Relaxed structures: Mn2IrGe

The amount of Sb in Mn2IrGe was varied, by putting it in place of one Ge atom in cells of 32 and 16 atoms. In each cell the atoms and the lattice relaxed.

Sb substituting for Ge in Mn2IrGe (F-43m), 12.5% Sb, spin-polarized, relaxed in PBEsol (doubtful):
{"group": "F-43m", "cell": {"a": 11.778}, "sites": [["Ge", "4c", 0.25, 0.25, 0.25], ["Ge", "24f", 0, 0, 0.2533], ["Ir", "16e", 0.1205, 0.1205, 0.8795], ["Ir", "16e", 0.1263, 0.1263, 0.3737], ["Mn", "4a", 0, 0, 0], ["Mn", "4b", 0, 0, 0.5], ["Mn", "16e", 0.1226, 0.1226, 0.6226], ["Mn", "16e", 0.1249, 0.1249, 0.1249], ["Mn", "24g", 0.0005, 0.25, 0.25], ["Sb", "4d", 0.25, 0.25, 0.75]]}

Sb substituting for Ge in Mn2IrGe (F-43m), 25% Sb, spin-polarized, relaxed in PBEsol:
{"group": "P-43m", "cell": {"a": 5.917}, "sites": [["Ge", "3c", 0, 0.5, 0.5], ["Ir", "4e", 0.257, 0.257, 0.743], ["Mn", "1b", 0.5, 0.5, 0.5], ["Mn", "3d", 0, 0, 0.5], ["Mn", "4e", 0.255, 0.255, 0.255], ["Sb", "1a", 0, 0, 0]]}
